Relaxed structures: Au2BiSbTe4

One point defect at a time was put into Au2BiSbTe4: Au vacancy (site 1 of 2); F interstitial. The perfect cell has 32 atoms. Its lattice was held, and the atoms relaxed.

Au2BiSbTe4 (P1), relaxed in PBE:
32
Lattice="0.6127 -2.3448 7.3075 0 -9.3793 0 14.3233 -4.6896 -3.2052" pbc="T T T"
Au 10.705 -9.048 -2.342
Au 10.705 -4.359 -2.342
Te 13.265 -13.521 -1.545
Te 13.265 -8.831 -1.545
Au 3.541 -9.71 -0.75
Au 3.541 -5.021 -0.75
Te 10.053 -11.232 -0.252
Te 10.053 -6.542 -0.252
Te 6.102 -9.919 0.047
Te 6.102 -5.23 0.047
Bi 12.842 -11.544 0.797
Bi 12.842 -6.854 0.797
Te 2.893 -7.531 1.341
Te 2.893 -2.841 1.341
Sb 9.331 -9.227 1.731
Sb 9.331 -4.538 1.731
Bi 5.68 -11.897 2.388
Bi 5.68 -7.207 2.388
Te 12.009 -13.661 2.782
Te 12.009 -8.971 2.782
Sb 2.169 -9.537 3.318
Sb 2.169 -4.848 3.318
Te 8.816 -11.106 4
Te 8.816 -6.416 4
Te 4.848 -9.779 4.374
Te 4.848 -5.089 4.374
Te 1.655 -7.663 5.592
Te 1.655 -2.973 5.592
Au 7.789 -14.009 5.671
Au 7.789 -9.32 5.671
Au 0.629 -9.443 7.27
Au 0.629 -4.753 7.27

A neutral Au vacancy (site 1 of 2) in Au2BiSbTe4 (P1), 32-atom cell, relaxed in PBE:
31
Lattice="0.6127 -2.3448 7.3075 0 -9.3793 0 14.3233 -4.6896 -3.2052" pbc="T T T"
Au 14.305 -7.052 -3.19
Au 10.66 -4.443 -2.286
Te 13.278 -13.577 -1.592
Te 13.21 -8.85 -1.572
Au 3.598 -4.984 -0.685
Te 10.111 -11.25 -0.362
Te 10.016 -6.47 -0.255
Te 6.09 -9.964 0.086
Te 6.139 -5.105 0.21
Bi 12.896 -11.563 0.741
Bi 12.75 -6.873 0.771
Te 2.935 -7.531 1.338
Te 2.813 -2.819 1.389
Sb 9.306 -9.353 1.711
Sb 9.37 -4.366 1.756
Bi 5.661 -12.055 2.306
Bi 5.71 -7.146 2.427
Te 12.083 -13.668 2.739
Te 11.969 -9.025 2.771
Sb 2.247 -9.518 3.374
Sb 2.142 -4.832 3.366
Te 8.792 -11.237 3.86
Te 8.834 -6.321 3.934
Te 4.868 -9.837 4.389
Te 4.808 -5.082 4.458
Au 11.262 -11.415 4.907
Te 1.697 -7.636 5.64
Te 1.618 -2.938 5.622
Au 7.797 -13.988 5.665
Au 4.166 -11.968 6.503
Au 0.67 -9.481 7.253

A neutral F interstitial in Au2BiSbTe4 (P1), 32-atom cell, relaxed in PBE:
33
Lattice="0.6127 -2.3448 7.3075 0 -9.3793 0 14.3233 -4.6896 -3.2052" pbc="T T T"
Au 10.692 -9.035 -2.159
Au 10.675 -4.39 -2.218
Te 13.254 -13.582 -1.408
Te 13.256 -8.827 -1.41
Te 10.031 -11.327 -0.077
Te 9.994 -6.425 -0.138
Te 5.906 -5.259 -0.12
Te 6.033 -9.916 -0.003
Au 0.121 -7.195 0.06
Bi 12.808 -6.824 0.913
Bi 12.87 -11.594 0.952
Te 2.737 -7.573 1.255
Te 2.757 -2.85 1.284
F 7.67 -4.029 1.815
Sb 9.325 -9.306 1.883
Sb 9.663 -4.464 1.994
Bi 5.535 -11.922 2.303
Bi 5.636 -7.156 2.257
Te 12.022 -8.995 2.878
Te 12.481 -13.733 3.094
Sb 2.07 -9.603 3.239
Sb 2.103 -4.887 3.266
Te 8.82 -6.435 4.038
Te 8.858 -11.184 4.111
Au 14.881 -9.472 4.113
Te 4.757 -9.774 4.27
Te 4.798 -5.096 4.279
Te 1.558 -7.712 5.538
Te 1.578 -3.038 5.577
Au 7.769 -14.043 5.703
Au 7.673 -9.417 5.672
Au 4.064 -7.431 6.302
Au 4.117 -12.076 6.433
